Relaxed structures: SrGe2Te3

In SrGe2Te3, every Te atom was replaced by S or Se. Each began in the structure of SrGe2Te3, and the atoms and the lattice relaxed within its symmetry.

SrGe2Te3 (P-3m1), relaxed in SCAN (GPAW):
{"group": "P-3m1", "cell": {"a": 4.363, "c": 10.9}, "sites": [["Ge", "2d", "1/3", "2/3", 0.3482], ["Sr", "1a", 0, 0, 0], ["Te", "1b", 0, 0, 0.5], ["Te", "2d", "1/3", "2/3", 0.8053]]}

SrGe2Te3 (P-3m1), relaxed in MS-B86bl (VASP):
{"group": "P-3m1", "cell": {"a": 4.404, "c": 10.842}, "sites": [["Ge", "2d", "1/3", "2/3", 0.3498], ["Sr", "1a", 0, 0, 0], ["Te", "1b", 0, 0, 0.5], ["Te", "2d", "1/3", "2/3", 0.8027]]}

SrGe2Te3 (P-3m1), relaxed in M06-SX (VASP):
{"group": "P-3m1", "cell": {"a": 4.387, "c": 10.917}, "sites": [["Ge", "2d", "1/3", "2/3", 0.3469], ["Sr", "1a", 0, 0, 0], ["Te", "1b", 0, 0, 0.5], ["Te", "2d", "1/3", "2/3", 0.8064]]}

SrGe2Te3 (P-3m1), relaxed in optB88-vdW (CP2K):
{"group": "P-3m1", "cell": {"a": 4.452, "c": 11.026}, "sites": [["Ge", "2d", "1/3", "2/3", 0.3448], ["Sr", "1a", 0, 0, 0], ["Te", "1b", 0, 0, 0.5], ["Te", "2d", "1/3", "2/3", 0.8111]]}

SrGe2S3 (P-3m1), unstable to distortion according to a learned potential, relaxed in PBEsol (our DFT code):
{"group": "P-3m1", "cell": {"a": 3.942, "c": 9.685}, "sites": [["Ge", "2d", "1/3", "2/3", 0.3458], ["S", "1b", 0, 0, 0.5], ["S", "2d", "1/3", "2/3", 0.8117], ["Sr", "1a", 0, 0, 0]]}

SrGe2S3 (P-3m1), unstable to distortion according to a learned potential, relaxed in LDA (VASP):
{"group": "P-3m1", "cell": {"a": 3.912, "c": 9.635}, "sites": [["Ge", "2d", "1/3", "2/3", 0.3456], ["S", "1b", 0, 0, 0.5], ["S", "2d", "1/3", "2/3", 0.812], ["Sr", "1a", 0, 0, 0]]}

SrGe2S3 (P-3m1), unstable to distortion according to a learned potential, relaxed in SCAN (GPAW):
{"group": "P-3m1", "cell": {"a": 3.985, "c": 9.757}, "sites": [["Ge", "2d", "1/3", "2/3", 0.3459], ["S", "1b", 0, 0, 0.5], ["S", "2d", "1/3", "2/3", 0.8122], ["Sr", "1a", 0, 0, 0]]}

SrGe2S3 (P-3m1), unstable to distortion according to a learned potential, relaxed in HSE06 (VASP):
{"group": "P-3m1", "cell": {"a": 3.984, "c": 9.775}, "sites": [["Ge", "2d", "1/3", "2/3", 0.3455], ["S", "1b", 0, 0, 0.5], ["S", "2d", "1/3", "2/3", 0.8121], ["Sr", "1a", 0, 0, 0]]}

SrGe2S3 (P-3m1), unstable to distortion according to a learned potential, relaxed in optB88-vdW (CP2K):
{"group": "P-3m1", "cell": {"a": 4.035, "c": 9.85}, "sites": [["Ge", "2d", "1/3", "2/3", 0.3434], ["S", "1b", 0, 0, 0.5], ["S", "2d", "1/3", "2/3", 0.8161], ["Sr", "1a", 0, 0, 0]]}

SrGe2Se3 (P-3m1), unstable to distortion according to a learned potential, relaxed in PBEsol (our DFT code):
{"group": "P-3m1", "cell": {"a": 4.089, "c": 10.103}, "sites": [["Ge", "2d", "1/3", "2/3", 0.3459], ["Se", "1b", 0, 0, 0.5], ["Se", "2d", "1/3", "2/3", 0.8104], ["Sr", "1a", 0, 0, 0]]}

SrGe2Se3 (P-3m1), unstable to distortion according to a learned potential, relaxed in LDA (VASP):
{"group": "P-3m1", "cell": {"a": 4.057, "c": 10.045}, "sites": [["Ge", "2d", "1/3", "2/3", 0.3456], ["Se", "1b", 0, 0, 0.5], ["Se", "2d", "1/3", "2/3", 0.8109], ["Sr", "1a", 0, 0, 0]]}

SrGe2Se3 (P-3m1), unstable to distortion according to a learned potential, relaxed in SCAN (GPAW):
{"group": "P-3m1", "cell": {"a": 4.132, "c": 10.172}, "sites": [["Ge", "2d", "1/3", "2/3", 0.3462], ["Se", "1b", 0, 0, 0.5], ["Se", "2d", "1/3", "2/3", 0.8108], ["Sr", "1a", 0, 0, 0]]}

SrGe2Se3 (P-3m1), unstable to distortion according to a learned potential, relaxed in MS-B86bl (VASP):
{"group": "P-3m1", "cell": {"a": 4.148, "c": 10.267}, "sites": [["Ge", "2d", "1/3", "2/3", 0.3447], ["Se", "1b", 0, 0, 0.5], ["Se", "2d", "1/3", "2/3", 0.8102], ["Sr", "1a", 0, 0, 0]]}

SrGe2Se3 (P-3m1), unstable to distortion according to a learned potential, relaxed in M06-SX (VASP):
{"group": "P-3m1", "cell": {"a": 4.154, "c": 10.208}, "sites": [["Ge", "2d", "1/3", "2/3", 0.3456], ["Se", "1b", 0, 0, 0.5], ["Se", "2d", "1/3", "2/3", 0.8114], ["Sr", "1a", 0, 0, 0]]}

SrGe2Se3 (P-3m1), unstable to distortion according to a learned potential, relaxed in HSE06 (VASP):
{"group": "P-3m1", "cell": {"a": 4.136, "c": 10.189}, "sites": [["Ge", "2d", "1/3", "2/3", 0.3455], ["Se", "1b", 0, 0, 0.5], ["Se", "2d", "1/3", "2/3", 0.8108], ["Sr", "1a", 0, 0, 0]]}

SrGe2Se3 (P-3m1), unstable to distortion according to a learned potential, relaxed in optB88-vdW (CP2K):
{"group": "P-3m1", "cell": {"a": 4.194, "c": 10.278}, "sites": [["Ge", "2d", "1/3", "2/3", 0.3436], ["Se", "1b", 0, 0, 0.5], ["Se", "2d", "1/3", "2/3", 0.815], ["Sr", "1a", 0, 0, 0]]}
